Relaxed structures: MgZn4SSe4

In MgZn4SSe4, one Se atom in 12 (site 3 of 4) was replaced by As, Te or I. All runs used one cell of 30 atoms, in which the atoms and the lattice relaxed.

MgZn4SSe4 (Cm), relaxed in PBE (VASP):
{"group": "Cm", "cell": {"a": 7.01, "b": 4.047, "c": 16.746, "beta": 98.04}, "sites": [["Mg", "2a", 0.3989, 0, 0.1965], ["S", "2a", 0.4479, 0.5, 0.8462], ["Se", "2a", 0.0514, 0.5, 0.6549], ["Se", "2a", 0.1523, 0, 0.455], ["Se", "2a", 0.2519, 0.5, 0.2552], ["Se", "2a", 0.3469, 0, 0.0399], ["Zn", "2a", 0.1004, 0.5, 0.8047], ["Zn", "2a", 0.2014, 0, 0.6046], ["Zn", "2a", 0.3024, 0.5, 0.4047], ["Zn", "2a", 0.4965, 0.5, 0.9883]]}

As substituting for Se (site 3 of 4) in MgZn4SSe4 (Cm), 1 in 12, spin-polarized, relaxed in PBE (VASP):
30
Lattice="0.0039 6.9887 0.0006 -6.0465 3.491 0.0013 -2.0182 1.1652 16.7142" pbc="T T T"
Se -6.048 5.822 0.642
Se -2.004 5.826 0.645
Se -4.026 9.306 0.646
Mg -6.035 5.815 3.236
Mg -2.021 5.831 3.242
Mg -4.038 9.319 3.243
Se -2.012 1.173 4.296
As -4.02 4.651 4.324
Se -6.05 8.142 4.297
Zn -4.029 4.656 6.719
Zn -2.013 1.163 6.795
Zn -6.042 8.148 6.796
Se -6.044 3.49 7.64
Se -2.014 3.493 7.641
Se -4.026 6.985 7.64
Zn -2.014 3.493 10.115
Zn -4.032 6.995 10.114
Zn -6.051 10.479 10.115
Se -4.034 2.333 10.962
Se -6.045 5.82 10.961
Se -2.02 5.823 10.962
Zn -4.038 2.332 13.446
Zn -6.051 5.824 13.444
Zn -2.021 5.826 13.446
S -2.019 1.167 14.138
S -4.036 4.661 14.143
S -6.049 8.151 14.139
Zn -2.012 1.165 16.492
Zn -4.036 4.66 16.499
Zn -6.043 8.146 16.494

Te substituting for Se (site 3 of 4) in MgZn4SSe4 (Cm), 1 in 12, relaxed in PBE (VASP):
30
Lattice="0 7.043 0.0003 -6.0995 3.5215 0.0007 -2.0346 1.1747 16.6968" pbc="T T T"
Se -6.11 5.875 0.622
Se -2.025 5.876 0.622
Se -4.068 9.38 0.622
Mg -6.231 5.945 3.213
Mg -1.901 5.945 3.213
Mg -4.066 9.238 3.213
Te -4.066 4.695 4.246
Se -2.033 1.174 4.297
Se -6.099 8.217 4.298
Zn -2.033 1.174 6.791
Zn -6.099 8.216 6.792
Zn -4.066 4.695 6.866
Se -2.021 3.514 7.643
Se -4.066 7.057 7.643
Se -6.112 10.557 7.643
Zn -2.026 3.517 10.122
Zn -4.067 7.055 10.122
Zn -6.11 10.559 10.123
Se -4.067 2.355 10.95
Se -6.095 5.866 10.945
Se -2.04 5.866 10.95
Zn -4.067 2.35 13.435
Zn -6.099 5.869 13.428
Zn -2.036 5.869 13.435
S -2.031 1.176 14.113
S -4.071 4.698 14.117
S -6.101 8.214 14.114
Zn -2.036 1.175 16.468
Zn -4.069 4.697 16.472
Zn -6.102 8.218 16.469

I substituting for Se (site 3 of 4) in MgZn4SSe4 (Cm), 1 in 12, relaxed in PBE (VASP):
30
Lattice="-0.0028 7.1063 -0.0004 -6.1584 3.5556 -0.0008 -2.0511 1.1842 16.7072" pbc="T T T"
Se -4.107 2.374 0.575
Se -6.157 5.923 0.574
Se -2.058 5.923 0.575
Mg -1.833 6.048 3.102
Mg -6.379 6.051 3.101
Mg -4.106 9.223 3.101
I -4.106 4.739 4.238
Se -6.159 8.293 4.274
Se -2.055 8.29 4.275
Zn -2.051 1.185 6.847
Zn -6.16 8.292 6.846
Zn -4.107 4.739 7.288
Se -2.02 3.534 7.645
Se -4.107 7.148 7.645
Se -6.195 10.641 7.644
Zn -2.032 3.541 10.207
Zn -4.106 7.131 10.206
Zn -6.181 10.649 10.206
Se -4.105 2.385 10.941
Se -6.146 5.917 10.94
Se -2.067 5.915 10.941
Zn -4.104 2.372 13.455
Zn -6.155 5.922 13.455
Zn -2.055 5.92 13.455
S -2.05 1.185 14.091
S -4.106 4.739 14.098
S -6.159 8.291 14.09
Zn -4.095 4.732 16.439
Zn -6.159 8.304 16.433
Zn -2.065 8.284 16.433
